Relaxed structures: MgY2O4

In MgY2O4, every Mg atom was replaced by Ni or Ge. Each began in the structure of MgY2O4, and the atoms and the lattice relaxed within its symmetry.

NiY2O4 (I4/mmm), spin-polarized, unstable to distortion according to a learned potential, relaxed in r2SCAN (VASP):
{"group": "I4/mmm", "cell": {"a": 3.773, "c": 11.755}, "sites": [["Ni", "2a", 0, 0, 0], ["O", "4c", 0, 0.5, 0], ["O", "4e", 0, 0, 0.1815], ["Y", "4e", 0, 0, 0.3644]]}

NiY2O4 (I4/mmm), spin-polarized, unstable to distortion according to a learned potential, relaxed in PBEsol (VASP) (doubtful):
{"group": "I4/mmm", "cell": {"a": 3.658, "c": 12.002}, "sites": [["Ni", "2a", 0, 0, 0], ["O", "4c", 0, 0.5, 0], ["O", "4e", 0, 0, 0.1832], ["Y", "4e", 0, 0, 0.3636]]}

GeY2O4 (I4/mmm), unstable to distortion according to a learned potential, relaxed in PBEsol (VASP):
{"group": "I4/mmm", "cell": {"a": 3.892, "c": 12.061}, "sites": [["Ge", "2a", 0, 0, 0], ["O", "4c", 0, 0.5, 0], ["O", "4e", 0, 0, 0.1798], ["Y", "4e", 0, 0, 0.3529]]}
